Na2TaVSe4 (P-6m2)

The starting structure is a calculated one from the Open Quantum Materials Database.

r2SCAN: meta-GGA DFT (our DFT code), gave the structure
HSE06: hybrid DFT (VASP), at the r2SCAN geometry
PBEsol: plane-wave DFT (our DFT code), relaxed for itself
PBEsol+SOC: plane-wave DFT (VASP), at the r2SCAN geometry

Computing times, on virtual CPUs of a shared AMD EPYC server
Method | k-points | One run
r2SCAN (our DFT code) | 8×8×2 | 44 s on 1 CPU
r2SCAN (VASP) | 8×8×2 | not given
PBEsol (our DFT code) | 8×8×2 | 18 s on 1 CPU
PBEsol+SOC (VASP) | 8×8×2 | not given
r2SCAN+D3(BJ)-ATM (our DFT code) | 8×8×2 | 26 s on 1 CPU
HSE06 (VASP) | 5×5×1 | not given
HISS (our DFT code) | 5×5×1 | 49 s on 1 CPU
HSE06 (our DFT code) | 5×5×1 | 42 s on 1 CPU
One run is the wall time to compute the 8-atom cell from scratch, at fixed geometry with those k-points, plus any analysis of its bands, orbitals and charges, which differs between methods.

The crystal is hexagonal (P-6m2). Its primitive cell in POSCAR format:
Na2TaVSe4
1.0
3.5069 0 0
-1.7535 3.0371 0
0 0 14.7516
Na V Se Ta
2 1 4 1
Direct
0 0 0.2537
0 0 0.7463
0 0 0.5
0.3333 0.6667 0.1119
0.3333 0.6667 0.8881
0.6667 0.3333 0.3966
0.6667 0.3333 0.6034
0 0 0

At 0 K, PBEsol finds no imaginary vibration at the zone centre.

Property | Method and value
Band gap (eV) | r2SCAN gives 0.13, HSE06 gives 0.02, PBEsol gives 0.25, PBEsol+SOC gives 0.02
Formation energy (eV/atom) | r2SCAN gives −1.046, PBEsol gives −0.930
Volume per atom (Å³) | r2SCAN gives 19.64, PBEsol gives 19.19
Bulk modulus (GPa) | PBEsol gives 68
Shear modulus (GPa) | PBEsol gives 44
Debye temperature from elasticity (K) | PBEsol gives 321
Highest TO phonon at Γ (cm⁻¹) | PBEsol gives 353

The r2SCAN gap is so narrow that the bands may be crossed or inverted. The machine-learned potential MACE-MPA-0 disagrees on the highest TO phonon at Γ, giving 259 cm⁻¹.